Orthorhombic Hf2NbSi2Ge from first principles

Hf2NbSi2Ge was derived from Ti2VSi2Ge (Amm2; itself made from TiSi by substitution) by replacing Ti by Hf, then replacing V by Nb.

Structure relaxed by r2SCAN in our DFT code. Relaxed separately: the hybrid HSE06 (our DFT code), PBEsol (our DFT code) and the machine-learned potential PET-MAD-S 1.6.

Computing times, on virtual CPUs of a shared AMD EPYC server
Method | k-points | One run
r2SCAN (our DFT code) | 12×12×3 | 74 s on 1 CPU
r2SCAN (GPAW) | 12×12×3 | not given
PBEsol (our DFT code) | 12×12×3 | 40 s on 1 CPU
r2SCAN+SOC (our DFT code) | 12×12×3 | 81 s on 2 CPUs
HLE17 (VASP) | 12×12×3 | not given
HSE06 (our DFT code) | 10×10×3 | 96 s on 4 CPUs
PET-MAD-S 1.6 | n/a | under 1 s on 1 CPU
PBEsol+DMFT (w2dynamics) | 12×12×4 | not given
One run is the wall time to compute the 6-atom cell from scratch, at fixed geometry with those k-points, plus any analysis of its bands, orbitals and charges, which differs between methods. DMFT's k-points and times are for primitive cells, which can have fewer atoms, and one run covers its bands and all the iterations of its loop.

HSE06 tends to make a metal's bands too wide and its moments too large, so a GGA is often nearer to measurement. The density of states is a broadened average over interpolated bands, and can be 20% or more from the value at the Fermi level itself.

data_Hf2NbSi2Ge
_symmetry_space_group_name_H-M 'Cmmm'
_symmetry_Int_Tables_number 65
_cell_length_a 3.784
_cell_length_b 4.79
_cell_length_c 11.396
_cell_angle_alpha 90
_cell_angle_beta 90
_cell_angle_gamma 90
loop_
_atom_site_label
_atom_site_fract_x
_atom_site_fract_y
_atom_site_fract_z
Si1 0 0 0.1596
Hf1 0 0.5 0.3243
Nb1 0 0.5 0
Ge1 0 0 0.5

Property | r2SCAN | HSE06 | PBEsol | PET-MAD-S 1.6
Formation energy (eV/atom) | −0.402 | −0.431 | −0.475 | −0.373
Volume per atom (Å³) | 17.21 | 17.21 | 16.81 | 17.22
Bulk modulus (GPa) | n/a | n/a | 141 | n/a
Density of states at E_F (states/eV per atom) | 0.45 | 0.42 | 0.47 | n/a
Shear modulus (GPa) | n/a | n/a | 43 | n/a
Debye temperature from elasticity (K) | n/a | n/a | 277 | n/a

It has no band gap in r2SCAN, and the states at the Fermi level are mainly Hf d and Nb d. It has none in HSE06 either. With 16×16×4 k-points in place of 12×12×3, r2SCAN gives a density of states at E_F of 0.50 states/eV per atom. Dynamical mean-field theory (PBEsol+DMFT in w2dynamics; U = 3 eV and J = 0.48 eV on Nb d) describes the paramagnet at 600 K. Such results depend on U and J. The paramagnet is a Fermi liquid. It has a mass enhancement of 1.0 and no large unscreened d moment.

At 0 K, PBEsol finds no imaginary vibration at the zone centre, though PET-MAD-S 1.6 finds it unstable, with imaginary vibration at the zone centre (down to 36i cm⁻¹).